Relaxed structures: Hf5ZrVN7

The amount of O in Hf5ZrVN7 was varied, by putting it in place of one N atom (site 6 of 7) in cells of 42 and 14 atoms. In each cell the atoms and the lattice relaxed.

Hf5ZrVN7 (R3m), not the ground state, relaxed in r2SCAN (doubtful):
{"group": "R3m", "cell": {"a": 3.183, "c": 53.905}, "sites": [["Hf", "3a", 0, 0, 0.0007], ["Hf", "3a", 0, 0, 0.2853], ["Hf", "3a", 0, 0, 0.432], ["Hf", "3a", 0, 0, 0.5701], ["Hf", "3a", 0, 0, 0.7157], ["N", "3a", 0, 0, 0.074], ["N", "3a", 0, 0, 0.2125], ["N", "3a", 0, 0, 0.3584], ["N", "3a", 0, 0, 0.4966], ["N", "3a", 0, 0, 0.643], ["N", "3a", 0, 0, 0.7875], ["N", "3a", 0, 0, 0.9275], ["V", "3a", 0, 0, 0.1432], ["Zr", "3a", 0, 0, 0.8534]]}

O substituting for N (site 6 of 7) in Hf5ZrVN7 (R3m), 4.76% O, spin-polarized, relaxed in r2SCAN (doubtful):
42
Lattice="-4.8019 -2.7702 0.0009 -4.8039 2.7735 0.0018 1.6063 -0.9274 -17.9782" pbc="T T T"
N -3.197 -1.871 -16.691
N -4.78 0.934 -16.69
N -1.614 0.932 -16.691
Hf -3.198 -0.098 -15.426
Hf -6.316 0.048 -15.425
Hf -0.078 0.045 -15.425
N -4.799 -0.924 -14.083
N -1.597 -0.926 -14.084
O -3.198 1.847 -14.089
Hf -3.197 -1.753 -12.743
Hf -4.882 0.875 -12.743
Hf -1.515 0.875 -12.745
N -6.414 -0.007 -11.502
N -3.198 0.014 -11.502
N 0.015 -0.009 -11.503
Zr -4.801 -0.922 -10.08
Zr -1.6 -0.925 -10.08
Zr -3.199 1.847 -10.135
N -3.199 -1.853 -8.832
N -4.796 0.927 -8.831
N -1.604 0.926 -8.833
V -6.405 -0.002 -7.723
V -3.199 0.004 -7.724
V 0.001 -0.001 -7.741
N -4.8 -0.923 -6.472
N -1.599 -0.925 -6.472
N -3.201 1.848 -6.469
Hf -3.202 -1.849 -5.29
Hf -4.801 0.928 -5.289
Hf -1.597 0.922 -5.289
N -6.403 0.002 -3.964
N -3.201 0 -3.965
N 0.001 -0.001 -3.969
Hf -4.802 -0.924 -2.632
Hf -1.599 -0.923 -2.633
Hf -3.203 1.849 -2.631
N -3.212 -1.854 -1.339
N -4.802 0.939 -1.338
N -1.589 0.917 -1.339
Hf -6.403 0.002 -0.056
Hf -3.202 0 -0.056
Hf 0 0 0

O substituting for N (site 6 of 7) in Hf5ZrVN7 (R3m), 4.76% O, spin-polarized, relaxed in PBEsol (doubtful):
42
Lattice="-4.7441 -2.7399 -0.0008 -4.7433 2.7385 -0.0015 1.5768 -0.9104 -17.9013" pbc="T T T"
N -3.167 -1.839 -16.625
N -4.735 0.923 -16.626
N -1.6 0.924 -16.627
Hf -3.167 -0.074 -15.356
Hf -6.263 0.04 -15.357
Hf -0.073 0.042 -15.358
N -4.748 -0.912 -14.016
N -1.585 -0.91 -14.016
O -3.166 1.828 -14.009
Hf -3.167 -1.742 -12.672
Hf -4.819 0.874 -12.673
Hf -1.51 0.872 -12.669
N -6.338 -0.005 -11.415
N -3.166 0.013 -11.414
N 0.009 -0.005 -11.418
Zr -3.169 1.83 -10.071
Zr -4.745 -0.918 -10.03
Zr -1.578 -0.91 -10.029
N -3.16 -1.837 -8.753
N -4.733 0.915 -8.754
N -1.597 0.922 -8.753
V -6.309 0.009 -7.684
V -3.163 -0.019 -7.684
V -0.017 0.01 -7.655
N -4.745 -0.909 -6.516
N -1.586 -0.915 -6.515
N -3.16 1.825 -6.519
Hf -3.164 -1.828 -5.287
Hf -4.743 0.914 -5.288
Hf -1.583 0.914 -5.287
N -6.326 -0.001 -3.976
N -3.163 0.001 -3.975
N -0.001 0.001 -3.977
Hf -4.746 -0.915 -2.652
Hf -1.581 -0.911 -2.652
Hf -3.166 1.828 -2.65
N -3.171 -1.829 -1.348
N -4.745 0.921 -1.348
N -1.574 0.909 -1.346
Hf -6.325 0 -0.052
Hf -3.163 -0.001 -0.051
Hf 0.002 -0.001 -0.012

O substituting for N (site 6 of 7) in Hf5ZrVN7 (R3m), 14.3% O, not the ground state, relaxed in r2SCAN (doubtful):
14
Lattice="-3.1752 0 0 1.5876 -2.7498 0 1.5876 0.9166 18.075" pbc="T T T"
N -1.588 -0.917 1.267
Hf 0 -1.833 2.5
O 0 0 3.929
Hf -1.588 -0.917 5.35
N 0 -1.833 6.554
Zr 0 0 7.932
N 1.588 -0.917 9.23
V 0 -1.833 10.36
N 0 0 11.516
Hf 1.588 -0.917 12.727
N 0 -1.833 14.061
Hf 0 0 15.397
N 1.588 -0.917 16.701
Hf 0 -1.833 18.039

O substituting for N (site 6 of 7) in Hf5ZrVN7 (R3m), 14.3% O, not the ground state, relaxed in PBEsol (doubtful):
14
Lattice="-3.1558 0 0 1.5779 -2.733 0 1.5779 0.911 17.9549" pbc="T T T"
N -1.578 -0.911 1.265
Hf 0 -1.822 2.5
O 0 0 3.904
Hf -1.578 -0.911 5.306
N 0 -1.822 6.52
Zr 0 0 7.881
N 1.578 -0.911 9.183
V 0 -1.822 10.286
N 0 0 11.412
Hf 1.578 -0.911 12.644
N 0 -1.822 13.962
Hf 0 0 15.29
N 1.578 -0.911 16.592
Hf 0 -1.822 17.917
